Relaxed structures: La5Zn2Te

One point defect at a time was put into La5Zn2Te: Zn vacancy; Zn-on-Te antisite; Te interstitial. The perfect cell has 32 atoms. Its lattice was held, and the atoms relaxed.

La5Zn2Te (I4/mcm), relaxed in r2SCAN:
{"group": "I4/mcm", "cell": {"a": 8.724, "c": 12.917}, "sites": [["La", "4c", 0, 0, 0], ["La", "16l", 0.1528, 0.3472, 0.357], ["Te", "4a", 0, 0, 0.25], ["Zn", "8h", 0.145, 0.355, 0]]}

La5Zn2Te (I4/mcm), relaxed in PBEsol:
{"group": "I4/mcm", "cell": {"a": 8.475, "c": 12.747}, "sites": [["La", "4c", 0, 0, 0], ["La", "16l", 0.1566, 0.3434, 0.3523], ["Te", "4a", 0, 0, 0.25], ["Zn", "8h", 0.1384, 0.3616, 0]]}

La5Zn2Te (I4/mcm), relaxed in r2SCAN+D4:
{"group": "I4/mcm", "cell": {"a": 8.681, "c": 12.881}, "sites": [["La", "4c", 0, 0, 0], ["La", "16l", 0.153, 0.347, 0.3565], ["Te", "4a", 0, 0, 0.25], ["Zn", "8h", 0.1447, 0.3553, 0]]}

A neutral Zn vacancy in La5Zn2Te (I4/mcm), 32-atom cell, relaxed in r2SCAN:
{"group": "Amm2", "cell": {"a": 12.917, "b": 12.337, "c": 12.337}, "sites": [["La", "4c", 0.1377, 0, 0.6522], ["La", "4c", 0.1467, 0, 0.3456], ["La", "4c", 0.3585, 0, 0.8396], ["La", "4c", 0.3588, 0, 0.1476], ["La", "4d", 0, 0.2481, 0.2431], ["La", "4e", 0.5, 0.2373, 0.2619], ["La", "8f", 0.1443, 0.1533, 0.9958], ["La", "8f", 0.3593, 0.1467, 0.5122], ["Te", "8f", 0.2507, 0.2491, 0.2515], ["Zn", "2a", 0, 0, 0.1431], ["Zn", "2a", 0, 0, 0.8566], ["Zn", "2b", 0.5, 0, 0.3593], ["Zn", "4d", 0, 0.1451, 0.4949], ["Zn", "4e", 0.5, 0.1462, 0.998]]}

A neutral Zn vacancy in La5Zn2Te (I4/mcm), 32-atom cell, relaxed in PBEsol:
{"group": "Amm2", "cell": {"a": 12.747, "b": 11.985, "c": 11.985}, "sites": [["La", "4c", 0.1413, 0, 0.6566], ["La", "4c", 0.1503, 0, 0.344], ["La", "4c", 0.3539, 0, 0.8364], ["La", "4c", 0.3539, 0, 0.1498], ["La", "4d", 0, 0.248, 0.246], ["La", "4e", 0.5, 0.2399, 0.2564], ["La", "8f", 0.1505, 0.1571, 0.9981], ["La", "8f", 0.3579, 0.1485, 0.5098], ["Te", "8f", 0.2505, 0.2489, 0.252], ["Zn", "2a", 0, 0, 0.1372], ["Zn", "2a", 0, 0, 0.8652], ["Zn", "2b", 0.5, 0, 0.3581], ["Zn", "4d", 0, 0.1408, 0.4961], ["Zn", "4e", 0.5, 0.1409, 0.9959]]}

A neutral Zn-on-Te antisite in La5Zn2Te (I4/mcm), 32-atom cell, relaxed in r2SCAN:
{"group": "P422", "cell": {"a": 8.724, "c": 12.917}, "sites": [["La", "2g", 0, 0, 0.231], ["La", "2h", 0.5, 0.5, 0.2469], ["La", "8p", 0.1485, 0.3416, 0.1085], ["La", "8p", 0.1517, 0.3437, 0.3953], ["Te", "1b", 0, 0, 0.5], ["Te", "1c", 0.5, 0.5, 0], ["Te", "1d", 0.5, 0.5, 0.5], ["Zn", "1a", 0, 0, 0], ["Zn", "8p", 0.1447, 0.357, 0.7462]]}

A neutral Zn-on-Te antisite in La5Zn2Te (I4/mcm), 32-atom cell, relaxed in PBEsol:
{"group": "P422", "cell": {"a": 8.475, "c": 12.747}, "sites": [["La", "2g", 0, 0, 0.2321], ["La", "2h", 0.5, 0.5, 0.2473], ["La", "8p", 0.1553, 0.3383, 0.1056], ["La", "8p", 0.1577, 0.3388, 0.4011], ["Te", "1b", 0, 0, 0.5], ["Te", "1c", 0.5, 0.5, 0], ["Te", "1d", 0.5, 0.5, 0.5], ["Zn", "1a", 0, 0, 0], ["Zn", "8p", 0.1359, 0.3644, 0.7442]]}

A neutral Te interstitial in La5Zn2Te (I4/mcm), 32-atom cell, relaxed in r2SCAN:
33
Lattice="-8.7237 0 0 0 -8.7237 0 0 0 12.9173" pbc="T T T"
Zn -1.33 -3.057 0.05
Zn -7.562 -5.549 0.14
La -3.181 -1.206 1.73
La -5.814 -7.297 1.792
La -1.587 -5.669 1.79
La -7.442 -2.8 1.79
Te -0.226 -8.673 2.949
Te -4.438 -4.161 2.949
La -8.124 -4.987 4.304
La -1.572 -2.816 4.453
La -2.825 -7.602 4.777
La -5.509 -1.562 4.777
Te -6.011 -7.1 5.015
La -4.235 -4.67 6.203
La -8.441 -0.153 6.203
Zn -1.193 -5.612 6.558
Zn -7.499 -3.194 6.558
Zn -3.1 -1.287 6.796
Zn -5.052 -8.059 7.292
La -7.223 -5.888 8.14
La -1.274 -3.113 8.405
La -2.514 -7.431 8.618
La -5.68 -1.874 8.618
Te -4.175 -4.631 9.45
Te -8.48 -0.212 9.45
La -5.751 -7.36 10.897
La -3.034 -1.353 11.097
La -1.317 -5.591 11.174
La -7.52 -3.07 11.174
La -0.175 -8.607 12.595
La -4.504 -4.213 12.595
Zn -3.244 -7.407 12.726
Zn -5.704 -1.143 12.726

A neutral Te interstitial in La5Zn2Te (I4/mcm), 32-atom cell, relaxed in PBEsol:
33
Lattice="-8.4745 0 0 0 -8.4745 0 0 0 12.7465" pbc="T T T"
Zn -1.185 -3.077 0.324
Zn -7.534 -5.203 0.442
La -3.059 -1.203 1.728
La -5.654 -7.082 1.817
La -1.78 -5.66 1.87
La -7.076 -2.482 1.87
Te -0.212 -8.352 2.911
Te -4.385 -4.05 2.911
La -7.897 -4.839 3.941
La -1.571 -2.691 4.291
La -2.759 -7.363 4.747
La -5.374 -1.503 4.747
Te -5.889 -6.847 5.036
La -4.096 -4.466 6.114
La -8.27 -0.166 6.114
Zn -1.03 -5.424 6.331
Zn -7.313 -3.232 6.331
Zn -3.025 -1.237 6.783
Zn -4.886 -7.851 7.269
La -6.994 -5.743 8.062
La -1.167 -3.095 8.254
La -2.36 -7.162 8.539
La -5.574 -1.902 8.538
Te -3.978 -4.491 9.321
Te -8.246 -0.284 9.32
La -5.632 -7.105 10.577
La -2.77 -1.492 10.793
La -1.307 -5.418 11.072
La -7.318 -2.955 11.072
La -0.124 -8.267 12.413
Zn -3.253 -7.353 12.438
La -4.469 -4.138 12.414
Zn -5.383 -1.009 12.438

A neutral Te interstitial in La5Zn2Te (I4/mcm), 32-atom cell, relaxed in r2SCAN+D4:
33
Lattice="-8.6809 0 0 0 -8.6809 0 0 0 12.8807" pbc="T T T"
Zn -1.314 -3.052 0.083
Zn -7.546 -5.501 0.183
La -3.164 -1.202 1.733
La -5.789 -7.257 1.798
La -1.607 -5.66 1.797
La -7.387 -2.759 1.797
Te -0.221 -8.62 2.937
Te -4.427 -4.145 2.937
La -8.09 -4.957 4.254
La -1.57 -2.796 4.427
La -2.812 -7.551 4.764
La -5.495 -1.553 4.764
Te -5.991 -7.056 5.019
La -4.205 -4.637 6.179
La -8.41 -0.161 6.179
Zn -1.163 -5.583 6.53
Zn -7.464 -3.202 6.53
Zn -3.088 -1.278 6.783
Zn -5.018 -8.029 7.28
La -7.177 -5.87 8.124
La -1.258 -3.108 8.381
La -2.488 -7.386 8.599
La -5.661 -1.878 8.599
Te -4.142 -4.61 9.416
Te -8.437 -0.224 9.416
La -5.734 -7.313 10.848
La -2.998 -1.368 11.048
La -1.312 -5.566 11.151
La -7.481 -3.054 11.151
La -0.177 -8.555 12.548
La -4.491 -4.189 12.548
Zn -3.246 -7.388 12.675
Zn -5.658 -1.12 12.675
